Relaxed structures: Ti4Cr

Biaxial strain was applied to Ti4Cr in the (001) plane. Positive strain is tensile. The atoms and the rest of the lattice relaxed, so that the only stress is the imposed one.

Ti4Cr (I4/m), relaxed in PBEsol (our DFT code):
{"group": "I4/m", "cell": {"a": 7.085, "c": 3.068}, "sites": [["Cr", "2a", 0, 0, 0], ["Ti", "8h", 0.0891, 0.7268, 0.5]]}

Ti4Cr (I4/m), relaxed in AM05 (VASP):
{"group": "I4/m", "cell": {"a": 7.082, "c": 3.066}, "sites": [["Cr", "2a", 0, 0, 0], ["Ti", "8h", 0.089, 0.7269, 0.5]]}

Ti4Cr (I4/m), relaxed in OFR2 (VASP):
{"group": "I4/m", "cell": {"a": 7.141, "c": 3.073}, "sites": [["Cr", "2a", 0, 0, 0], ["Ti", "8h", 0.0882, 0.7284, 0.5]]}

Ti4Cr (I4/m), relaxed in HSE12s (our DFT code):
{"group": "I4/m", "cell": {"a": 7.257, "c": 3.057}, "sites": [["Cr", "2a", 0, 0, 0], ["Ti", "8h", 0.0869, 0.7344, 0.5]]}

Ti4Cr (I4/m), relaxed in BLYP (SIESTA):
{"group": "I4/m", "cell": {"a": 7.26, "c": 3.131}, "sites": [["Cr", "2a", 0, 0, 0], ["Ti", "8h", 0.0888, 0.7285, 0.5]]}

Ti4Cr (I4/m), -3% biaxial strain in the (001) plane, relaxed in PBEsol (our DFT code):
{"group": "I4/m", "cell": {"a": 6.872, "c": 3.144}, "sites": [["Cr", "2a", 0, 0, 0], ["Ti", "8h", 0.0902, 0.7233, 0.5]]}

Ti4Cr (I4/m), -3% biaxial strain in the (001) plane, relaxed in r2SCAN (our DFT code):
{"group": "I4/m", "cell": {"a": 6.974, "c": 3.166}, "sites": [["Cr", "2a", 0, 0, 0], ["Ti", "8h", 0.0898, 0.7256, 0.5]]}

Ti4Cr (I4/m), -3% biaxial strain in the (001) plane, relaxed in HSE06 (our DFT code):
{"group": "I4/m", "cell": {"a": 7.032, "c": 3.119}, "sites": [["Cr", "2a", 0, 0, 0], ["Ti", "8h", 0.0886, 0.7306, 0.5]]}

Ti4Cr (I4/m), -3% biaxial strain in the (001) plane, relaxed in BLYP (SIESTA):
{"group": "I4/m", "cell": {"a": 7.043, "c": 3.209}, "sites": [["Cr", "2a", 0, 0, 0], ["Ti", "8h", 0.0897, 0.7249, 0.5]]}

Ti4Cr (I4/m), -1.5% biaxial strain in the (001) plane, relaxed in PBEsol (our DFT code):
{"group": "I4/m", "cell": {"a": 6.978, "c": 3.104}, "sites": [["Cr", "2a", 0, 0, 0], ["Ti", "8h", 0.0896, 0.725, 0.5]]}

Ti4Cr (I4/m), -1.5% biaxial strain in the (001) plane, relaxed in r2SCAN (our DFT code):
{"group": "I4/m", "cell": {"a": 7.081, "c": 3.127}, "sites": [["Cr", "2a", 0, 0, 0], ["Ti", "8h", 0.0892, 0.7274, 0.5]]}

Ti4Cr (I4/m), -1.5% biaxial strain in the (001) plane, relaxed in HSE06 (our DFT code):
{"group": "I4/m", "cell": {"a": 7.14, "c": 3.088}, "sites": [["Cr", "2a", 0, 0, 0], ["Ti", "8h", 0.0881, 0.7325, 0.5]]}

Ti4Cr (I4/m), -1.5% biaxial strain in the (001) plane, relaxed in BLYP (SIESTA):
{"group": "I4/m", "cell": {"a": 7.152, "c": 3.167}, "sites": [["Cr", "2a", 0, 0, 0], ["Ti", "8h", 0.0893, 0.7267, 0.5]]}

Ti4Cr (I4/m), +1.5% biaxial strain in the (001) plane, relaxed in PBEsol (our DFT code):
{"group": "I4/m", "cell": {"a": 7.191, "c": 3.036}, "sites": [["Cr", "2a", 0, 0, 0], ["Ti", "8h", 0.0886, 0.7286, 0.5]]}

Ti4Cr (I4/m), +1.5% biaxial strain in the (001) plane, relaxed in r2SCAN (our DFT code):
{"group": "I4/m", "cell": {"a": 7.297, "c": 3.064}, "sites": [["Cr", "2a", 0, 0, 0], ["Ti", "8h", 0.0882, 0.7312, 0.5]]}

Ti4Cr (I4/m), +1.5% biaxial strain in the (001) plane, relaxed in HSE06 (our DFT code):
{"group": "I4/m", "cell": {"a": 7.358, "c": 3.037}, "sites": [["Cr", "2a", 0, 0, 0], ["Ti", "8h", 0.0872, 0.736, 0.5]]}

Ti4Cr (I4/m), +1.5% biaxial strain in the (001) plane, relaxed in BLYP (SIESTA):
{"group": "I4/m", "cell": {"a": 7.37, "c": 3.098}, "sites": [["Cr", "2a", 0, 0, 0], ["Ti", "8h", 0.0884, 0.7306, 0.5]]}

Ti4Cr (I4/m), +3% biaxial strain in the (001) plane, relaxed in PBEsol (our DFT code):
{"group": "I4/m", "cell": {"a": 7.297, "c": 3.003}, "sites": [["Cr", "2a", 0, 0, 0], ["Ti", "8h", 0.0881, 0.7302, 0.5]]}

Ti4Cr (I4/m), +3% biaxial strain in the (001) plane, relaxed in AM05 (VASP):
{"group": "I4/m", "cell": {"a": 7.294, "c": 3.002}, "sites": [["Cr", "2a", 0, 0, 0], ["Ti", "8h", 0.0881, 0.7302, 0.5]]}

Ti4Cr (I4/m), +3% biaxial strain in the (001) plane, relaxed in OFR2 (VASP):
{"group": "I4/m", "cell": {"a": 7.355, "c": 3.013}, "sites": [["Cr", "2a", 0, 0, 0], ["Ti", "8h", 0.0872, 0.7319, 0.5]]}

Ti4Cr (I4/m), +3% biaxial strain in the (001) plane, relaxed in r2SCAN (our DFT code):
{"group": "I4/m", "cell": {"a": 7.405, "c": 3.035}, "sites": [["Cr", "2a", 0, 0, 0], ["Ti", "8h", 0.0876, 0.733, 0.5]]}

Ti4Cr (I4/m), +3% biaxial strain in the (001) plane, relaxed in HSE06 (our DFT code):
{"group": "I4/m", "cell": {"a": 7.467, "c": 3.017}, "sites": [["Cr", "2a", 0, 0, 0], ["Ti", "8h", 0.0869, 0.7376, 0.5]]}

Ti4Cr (I4/m), +3% biaxial strain in the (001) plane, relaxed in HSE12s (our DFT code):
{"group": "I4/m", "cell": {"a": 7.474, "c": 3.016}, "sites": [["Cr", "2a", 0, 0, 0], ["Ti", "8h", 0.0864, 0.7375, 0.5]]}

Ti4Cr (I4/m), +3% biaxial strain in the (001) plane, relaxed in BLYP (SIESTA):
{"group": "I4/m", "cell": {"a": 7.479, "c": 3.067}, "sites": [["Cr", "2a", 0, 0, 0], ["Ti", "8h", 0.088, 0.7325, 0.5]]}

Ti4Cr (I4/m), +3% biaxial strain in the (001) plane, other dimensions held, relaxed in PBEsol (our DFT code):
{"group": "I4/m", "cell": {"a": 7.297, "c": 3.069}, "sites": [["Cr", "2a", 0, 0, 0], ["Ti", "8h", 0.0887, 0.7309, 0.5]]}

Ti4Cr (I4/m), +3% biaxial strain in the (001) plane, other dimensions held, relaxed in r2SCAN (our DFT code):
{"group": "I4/m", "cell": {"a": 7.405, "c": 3.094}, "sites": [["Cr", "2a", 0, 0, 0], ["Ti", "8h", 0.0881, 0.7334, 0.5]]}

Ti4Cr (I4/m), +3% biaxial strain in the (001) plane, other dimensions held, relaxed in HSE06 (our DFT code):
{"group": "I4/m", "cell": {"a": 7.467, "c": 3.06}, "sites": [["Cr", "2a", 0, 0, 0], ["Ti", "8h", 0.0872, 0.7379, 0.5]]}

Ti4Cr (I4/m), +3% biaxial strain in the (001) plane, other dimensions held, relaxed in BLYP (SIESTA):
{"group": "I4/m", "cell": {"a": 7.479, "c": 3.13}, "sites": [["Cr", "2a", 0, 0, 0], ["Ti", "8h", 0.0886, 0.7332, 0.5]]}
